Relaxed structures: CsCdCl3

Hydrostatic pressure was applied to CsCdCl3. The atoms and the lattice relaxed at each pressure.

CsCdCl3 (Pm-3m), relaxed in r2SCAN (VASP):
{"group": "Pm-3m", "cell": {"a": 5.26}, "sites": [["Cd", "1b", 0.5, 0.5, 0.5], ["Cl", "3c", 0, 0.5, 0.5], ["Cs", "1a", 0, 0, 0]]}

CsCdCl3 (Pm-3m), at 0.5 GPa, relaxed in r2SCAN (VASP):
{"group": "Pm-3m", "cell": {"a": 5.236}, "sites": [["Cd", "1b", 0.5, 0.5, 0.5], ["Cl", "3c", 0, 0.5, 0.5], ["Cs", "1a", 0, 0, 0]]}

CsCdCl3 (Pm-3m), at 0.5 GPa, relaxed in PBEsol (Quantum ESPRESSO):
{"group": "Pm-3m", "cell": {"a": 5.185}, "sites": [["Cd", "1b", 0.5, 0.5, 0.5], ["Cl", "3c", 0, 0.5, 0.5], ["Cs", "1a", 0, 0, 0]]}

CsCdCl3 (Pm-3m), at 1 GPa, relaxed in r2SCAN (VASP):
{"group": "Pm-3m", "cell": {"a": 5.214}, "sites": [["Cd", "1b", 0.5, 0.5, 0.5], ["Cl", "3c", 0, 0.5, 0.5], ["Cs", "1a", 0, 0, 0]]}

CsCdCl3 (Pm-3m), at 1 GPa, relaxed in PBEsol (Quantum ESPRESSO):
{"group": "Pm-3m", "cell": {"a": 5.163}, "sites": [["Cd", "1b", 0.5, 0.5, 0.5], ["Cl", "3c", 0, 0.5, 0.5], ["Cs", "1a", 0, 0, 0]]}

CsCdCl3 (Pm-3m), at 1.5 GPa, relaxed in r2SCAN (VASP):
{"group": "Pm-3m", "cell": {"a": 5.194}, "sites": [["Cd", "1b", 0.5, 0.5, 0.5], ["Cl", "3c", 0, 0.5, 0.5], ["Cs", "1a", 0, 0, 0]]}

CsCdCl3 (Pm-3m), at 1.5 GPa, relaxed in PBEsol (Quantum ESPRESSO):
{"group": "Pm-3m", "cell": {"a": 5.143}, "sites": [["Cd", "1b", 0.5, 0.5, 0.5], ["Cl", "3c", 0, 0.5, 0.5], ["Cs", "1a", 0, 0, 0]]}
